Relaxed structures: KNi2In9

Biaxial strain was applied to KNi2In9 in the (11-20) plane. Positive strain is tensile. The atoms and the rest of the lattice relaxed, so that the only stress is the imposed one.

KNi2In9 (P6/mmm), relaxed in PBEsol (VASP):
{"group": "P6/mmm", "cell": {"a": 8.697, "c": 4.305}, "sites": [["In", "3f", 0, 0.5, 0], ["In", "6m", 0.2089, 0.4178, 0.5], ["K", "1a", 0, 0, 0], ["Ni", "2c", "1/3", "2/3", 0]]}

KNi2In9 (P6/mmm), -2% biaxial strain in the (11-20) plane, relaxed in PBEsol (VASP):
{"group": "Cmmm", "cell": {"a": 8.852, "b": 14.763, "c": 4.219}, "sites": [["In", "2b", 0, 0.5, 0], ["In", "4e", 0.25, 0.25, 0], ["In", "4j", 0, 0.2052, 0.5], ["In", "8q", 0.1861, 0.3959, 0.5], ["K", "2a", 0, 0, 0], ["Ni", "4i", 0, 0.3305, 0]]}

KNi2In9 (P6/mmm), -1% biaxial strain in the (11-20) plane, relaxed in PBEsol (VASP):
{"group": "Cmmm", "cell": {"a": 8.77, "b": 14.914, "c": 4.262}, "sites": [["In", "2b", 0, 0.5, 0], ["In", "4e", 0.25, 0.25, 0], ["In", "4j", 0, 0.2072, 0.5], ["In", "8q", 0.1863, 0.3957, 0.5], ["K", "2a", 0, 0, 0], ["Ni", "4i", 0, 0.3319, 0]]}

KNi2In9 (P6/mmm), +1% biaxial strain in the (11-20) plane, relaxed in PBEsol (VASP):
{"group": "Cmmm", "cell": {"a": 8.63, "b": 15.215, "c": 4.348}, "sites": [["In", "2b", 0, 0.5, 0], ["In", "4e", 0.25, 0.25, 0], ["In", "4j", 0, 0.2104, 0.5], ["In", "8q", 0.1871, 0.3955, 0.5], ["K", "2a", 0, 0, 0], ["Ni", "4i", 0, 0.3346, 0]]}

KNi2In9 (P6/mmm), +2% biaxial strain in the (11-20) plane, relaxed in PBEsol (VASP):
{"group": "Cmmm", "cell": {"a": 8.563, "b": 15.366, "c": 4.391}, "sites": [["In", "2b", 0, 0.5, 0], ["In", "4e", 0.25, 0.25, 0], ["In", "4j", 0, 0.2117, 0.5], ["In", "8q", 0.1876, 0.3954, 0.5], ["K", "2a", 0, 0, 0], ["Ni", "4i", 0, 0.336, 0]]}

KNi2In9 (P6/mmm), +2% biaxial strain in the (11-20) plane, other dimensions held, relaxed in PBEsol (VASP):
{"group": "Cmmm", "cell": {"a": 8.697, "b": 15.366, "c": 4.391}, "sites": [["In", "2b", 0, 0.5, 0], ["In", "4e", 0.25, 0.25, 0], ["In", "4j", 0, 0.2114, 0.5], ["In", "8q", 0.1857, 0.3949, 0.5], ["K", "2a", 0, 0, 0], ["Ni", "4i", 0, 0.3347, 0]]}
